Relaxed structures: Mg5Rh6P

In Mg5Rh6P, one Rh atom in 12 (13-fold site) was replaced by Fe or Ni. All runs used one cell of 24 atoms, in which the atoms and the lattice relaxed.

Mg5Rh6P (C2/m), relaxed in r2SCAN:
{"group": "C2/m", "cell": {"a": 7.507, "b": 12.835, "c": 4.313, "beta": 125.05}, "sites": [["Mg", "2a", 0, 0, 0], ["Mg", "4g", 0, 0.3203, 0], ["Mg", "4h", 0, 0.1637, 0.5], ["P", "2d", 0, 0.5, 0.5], ["Rh", "4i", 0.2232, 0.5, 0.2237], ["Rh", "8j", 0.2341, 0.3448, 0.7341]]}

Mg5Rh6P (C2/m), relaxed in PBEsol:
{"group": "C2/m", "cell": {"a": 7.494, "b": 12.792, "c": 4.295, "beta": 124.97}, "sites": [["Mg", "2a", 0, 0, 0], ["Mg", "4g", 0, 0.3196, 0], ["Mg", "4h", 0, 0.1635, 0.5], ["P", "2d", 0, 0.5, 0.5], ["Rh", "4i", 0.2217, 0.5, 0.2221], ["Rh", "8j", 0.2332, 0.3453, 0.7333]]}

Fe substituting for Rh (13-fold site) in Mg5Rh6P (C2/m), 1 in 12, spin-polarized, relaxed in r2SCAN:
24
Lattice="-2.1673 -3.093 -6.4331 2.1673 3.093 -6.4331 4.3365 -6.1873 0" pbc="T T T"
Rh 0.08 -1.658 -10.971
Rh 4.335 -4.545 -10.872
Mg 2.172 -3.16 -10.444
Mg 4.328 -6.179 -8.757
Mg -0.008 -3.037 -8.594
Mg 4.341 -3.1 -8.534
Rh 2.165 -1.437 -8.442
Rh 2.083 -4.773 -8.308
P 2.357 -6.297 -6.433
Fe 0.013 -4.785 -6.433
Rh 4.341 -4.842 -6.433
Mg 2.274 -3.018 -6.433
Mg 6.405 -3.031 -6.433
Rh 0.008 -1.452 -6.433
Rh 4.321 -1.14 -6.433
P 1.999 -0.092 -6.433
Rh 2.083 -4.773 -4.559
Rh 2.165 -1.437 -4.424
Mg 4.341 -3.1 -4.332
Mg -0.008 -3.037 -4.272
Mg 4.328 -6.179 -4.11
Mg 2.172 -3.16 -2.422
Rh 4.335 -4.545 -1.995
Rh 0.08 -1.658 -1.895

Fe substituting for Rh (13-fold site) in Mg5Rh6P (C2/m), 1 in 12, spin-polarized, relaxed in PBEsol:
24
Lattice="-2.155 -3.0914 -6.4018 2.155 3.0914 -6.4018 4.3131 -6.1848 0" pbc="T T T"
Rh 0.069 -1.662 -10.907
Rh 4.309 -4.537 -10.826
Mg 2.158 -3.15 -10.391
Mg 4.307 -6.174 -8.724
Mg 4.317 -3.096 -8.488
Mg -0.007 -3.049 -8.522
Rh 2.156 -1.43 -8.393
Rh 2.079 -4.775 -8.272
P 2.323 -6.275 -6.402
Fe 0.012 -4.849 -6.402
Rh 4.317 -4.83 -6.402
Mg 2.231 -3.029 -6.402
Mg 6.403 -3.046 -6.402
Rh 0.008 -1.412 -6.402
Rh 4.303 -1.151 -6.402
P 2.006 -0.066 -6.402
Rh 2.079 -4.775 -4.532
Rh 2.156 -1.43 -4.411
Mg 4.317 -3.096 -4.316
Mg -0.007 -3.049 -4.282
Mg 4.307 -6.174 -4.08
Mg 2.158 -3.15 -2.413
Rh 4.309 -4.537 -1.978
Rh 0.069 -1.662 -1.897

Ni substituting for Rh (13-fold site) in Mg5Rh6P (C2/m), 1 in 12, relaxed in r2SCAN:
24
Lattice="-2.1517 -3.0766 -6.3976 2.1517 3.0766 -6.3976 4.3052 -6.1545 0" pbc="T T T"
Rh 4.304 -4.522 -10.806
Rh 0.032 -1.646 -10.847
Mg 2.152 -3.087 -10.48
Mg 4.305 -6.152 -8.703
Mg 0.001 -3.073 -8.491
Mg 4.304 -3.077 -8.483
Rh 2.152 -1.443 -8.393
Rh 2.121 -4.728 -8.343
Mg 2.149 -9.222 -6.398
P 2.194 -6.18 -6.398
Ni 0.001 -4.776 -6.398
Rh 4.306 -4.784 -6.398
Mg 2.158 -3.064 -6.398
Rh 0 -1.378 -6.398
Rh 4.304 -1.271 -6.398
P 2.112 -0.032 -6.398
Rh 2.121 -4.728 -4.452
Rh 2.152 -1.443 -4.402
Mg 0.001 -3.073 -4.304
Mg 4.304 -3.077 -4.312
Mg 4.305 -6.152 -4.093
Mg 2.152 -3.087 -2.315
Rh 4.304 -4.522 -1.989
Rh 0.032 -1.646 -1.948

Ni substituting for Rh (13-fold site) in Mg5Rh6P (C2/m), 1 in 12, relaxed in PBEsol:
24
Lattice="-2.1433 -3.0759 -6.3751 2.1433 3.0759 -6.3751 4.2874 -6.1522 0" pbc="T T T"
Rh 4.287 -4.514 -10.777
Rh 0.03 -1.651 -10.813
Mg 2.143 -3.085 -10.437
Mg 4.287 -6.149 -8.682
Mg 0.001 -3.073 -8.456
Mg 4.287 -3.076 -8.45
Rh 2.143 -1.438 -8.359
Rh 2.114 -4.73 -8.311
Mg 2.141 -9.221 -6.375
P 2.18 -6.174 -6.375
Ni 0.003 -4.791 -6.375
Rh 4.288 -4.79 -6.375
Mg 2.147 -3.064 -6.375
Rh 0.001 -1.365 -6.375
Rh 4.285 -1.267 -6.375
P 2.107 -0.03 -6.375
Rh 2.114 -4.73 -4.439
Rh 2.143 -1.438 -4.392
Mg 0.001 -3.073 -4.295
Mg 4.287 -3.076 -4.3
Mg 4.287 -6.149 -4.068
Mg 2.143 -3.085 -2.314
Rh 4.287 -4.514 -1.973
Rh 0.03 -1.651 -1.937
